Relaxed structures: Zn3WN4

In Zn3WN4, every Zn atom was replaced by Mg, Cd or Hg. Each began in the structure of Zn3WN4, and the atoms and the lattice relaxed within its symmetry.

Zn3WN4 (I-42m), relaxed in PBEsol (VASP):
{"group": "I-42m", "cell": {"a": 4.604, "c": 9.1}, "sites": [["N", "8i", 0.2354, 0.2354, 0.6193], ["W", "2b", 0, 0, 0.5], ["Zn", "2a", 0, 0, 0], ["Zn", "4d", 0, 0.5, 0.25]]}

Zn3WN4 (I-42m), relaxed in r2SCAN (GPAW):
{"group": "I-42m", "cell": {"a": 4.606, "c": 9.098}, "sites": [["N", "8i", 0.2342, 0.2342, 0.6187], ["W", "2b", 0, 0, 0.5], ["Zn", "2a", 0, 0, 0], ["Zn", "4d", 0, 0.5, 0.25]]}

Zn3WN4 (I-42m), relaxed in OFR2 (VASP):
{"group": "I-42m", "cell": {"a": 4.61, "c": 9.106}, "sites": [["N", "8i", 0.2357, 0.2357, 0.6194], ["W", "2b", 0, 0, 0.5], ["Zn", "2a", 0, 0, 0], ["Zn", "4d", 0, 0.5, 0.25]]}

Zn3WN4 (I-42m), relaxed in HSE12s (VASP):
{"group": "I-42m", "cell": {"a": 4.63, "c": 9.136}, "sites": [["N", "8i", 0.2316, 0.2316, 0.6175], ["W", "2b", 0, 0, 0.5], ["Zn", "2a", 0, 0, 0], ["Zn", "4d", 0, 0.5, 0.25]]}

Mg3WN4 (I-42m), relaxed in r2SCAN (GPAW):
{"group": "I-42m", "cell": {"a": 4.72, "c": 9.274}, "sites": [["Mg", "2a", 0, 0, 0], ["Mg", "4d", 0, 0.5, 0.25], ["N", "8i", 0.2283, 0.2283, 0.6162], ["W", "2b", 0, 0, 0.5]]}

Cd3WN4 (I-42m), relaxed in PBEsol (VASP):
{"group": "I-42m", "cell": {"a": 4.982, "c": 9.754}, "sites": [["Cd", "2a", 0, 0, 0], ["Cd", "4d", 0, 0.5, 0.25], ["N", "8i", 0.2181, 0.2181, 0.6109], ["W", "2b", 0, 0, 0.5]]}

Cd3WN4 (I-42m), relaxed in OFR2 (VASP):
{"group": "I-42m", "cell": {"a": 4.995, "c": 9.77}, "sites": [["Cd", "2a", 0, 0, 0], ["Cd", "4d", 0, 0.5, 0.25], ["N", "8i", 0.2181, 0.2181, 0.6109], ["W", "2b", 0, 0, 0.5]]}

Cd3WN4 (I-42m), relaxed in HSE12s (VASP):
{"group": "I-42m", "cell": {"a": 4.996, "c": 9.766}, "sites": [["Cd", "2a", 0, 0, 0], ["Cd", "4d", 0, 0.5, 0.25], ["N", "8i", 0.2154, 0.2154, 0.6098], ["W", "2b", 0, 0, 0.5]]}

Hg3WN4 (I-42m), relaxed in PBEsol (VASP):
{"group": "I-42m", "cell": {"a": 5.055, "c": 9.92}, "sites": [["Hg", "2a", 0, 0, 0], ["Hg", "4d", 0, 0.5, 0.25], ["N", "8i", 0.2156, 0.2156, 0.6089], ["W", "2b", 0, 0, 0.5]]}
